Relaxed structures: YNiZnSi2

One point defect at a time was put into YNiZnSi2: Ni vacancy; Zn interstitial. The perfect cell has 25 atoms. Its lattice was held, and the atoms relaxed.

YNiZnSi2 (I-4m2), relaxed in PBEsol (VASP):
{"group": "I-4m2", "cell": {"a": 3.912, "c": 10.04}, "sites": [["Ni", "2d", 0, 0.5, 0.75], ["Si", "4e", 0, 0, 0.3831], ["Y", "2a", 0, 0, 0], ["Zn", "2c", 0, 0.5, 0.25]]}

A neutral Ni vacancy in YNiZnSi2 (I-4m2), 25-atom cell, relaxed in r2SCAN (VASP):
{"group": "I-4", "cell": {"a": 8.823, "c": 10.056}, "sites": [["Ni", "8g", 0.0975, 0.8008, 0.249], ["Si", "4e", 0, 0, 0.1164], ["Si", "8g", 0.1013, 0.2987, 0.3808], ["Si", "8g", 0.1019, 0.2965, 0.6144], ["Y", "2b", 0, 0, 0.5], ["Y", "8g", 0.0984, 0.3023, 0.9987], ["Zn", "2c", 0, 0.5, 0.25], ["Zn", "8g", 0.0977, 0.798, 0.7516]]}

A neutral Ni vacancy in YNiZnSi2 (I-4m2), 25-atom cell, relaxed in PBEsol (VASP):
{"group": "I-4", "cell": {"a": 8.747, "c": 10.04}, "sites": [["Ni", "8g", 0.0988, 0.801, 0.2492], ["Si", "4e", 0, 0, 0.1162], ["Si", "8g", 0.1003, 0.2989, 0.6151], ["Si", "8g", 0.1007, 0.2987, 0.3816], ["Y", "2b", 0, 0, 0.5], ["Y", "8g", 0.099, 0.3014, 0.9995], ["Zn", "2c", 0, 0.5, 0.25], ["Zn", "8g", 0.0983, 0.7984, 0.7515]]}

A neutral Zn interstitial in YNiZnSi2 (I-4m2), 25-atom cell, relaxed in r2SCAN (VASP):
26
Lattice="5.9185 -1.9728 -5.0281 -5.9185 1.9728 -5.0281 1.9728 5.9185 -5.0281" pbc="T T T"
Zn 1.973 3.946 -12.475
Ni 0.021 5.918 -12.494
Si 1.962 5.883 -11.116
Si -1.892 5.99 -11.128
Y -0.314 3.944 -10.064
Y 4.26 3.947 -10.064
Y -0.005 0.006 -9.984
Ni 1.973 3.946 -9.676
Si 1.963 1.834 -8.788
Si 5.949 1.95 -8.772
Si -1.973 1.973 -8.81
Si -2.003 5.942 -8.772
Zn -0.042 1.9 -7.466
Zn 3.951 1.991 -7.489
Ni -1.994 3.946 -7.466
Zn -0.005 5.9 -7.489
Ni 1.94 -0.024 -7.425
Zn 1.973 3.946 -7.326
Si 3.946 0 -6.165
Si -0.08 3.874 -6.1
Si -3.935 3.981 -6.088
Y 1.978 1.967 -4.956
Y -1.973 1.973 -4.929
Si 0.009 0.139 -3.76
Zn 2.015 0.073 -2.438
Ni 0.033 1.997 -2.397

A neutral Zn interstitial in YNiZnSi2 (I-4m2), 25-atom cell, relaxed in PBEsol (VASP):
26
Lattice="5.8673 -1.9558 -5.0201 -5.8673 1.9558 -5.0201 1.9558 5.8673 -5.0201" pbc="T T T"
Zn 1.956 3.912 -12.451
Ni 0.024 5.868 -12.48
Si 1.94 5.835 -11.091
Si -1.868 5.945 -11.109
Y -0.312 3.912 -10.05
Y 4.223 3.911 -10.05
Y -0.006 0.005 -9.976
Ni 1.956 3.912 -9.631
Si 1.948 1.799 -8.769
Si 5.903 1.936 -8.767
Si -1.956 1.956 -8.81
Si -1.992 5.887 -8.767
Zn -0.045 1.884 -7.46
Zn 3.924 1.987 -7.479
Ni -1.979 3.911 -7.46
Zn -0.012 5.837 -7.479
Ni 1.917 -0.037 -7.409
Zn 1.956 3.912 -7.3
Si 3.912 0 -6.164
Si -0.088 3.834 -6.089
Si -3.896 3.944 -6.071
Y 1.961 1.951 -4.956
Y -1.956 1.956 -4.917
Si 0.008 0.156 -3.749
Zn 2 0.071 -2.44
Ni 0.039 1.992 -2.389
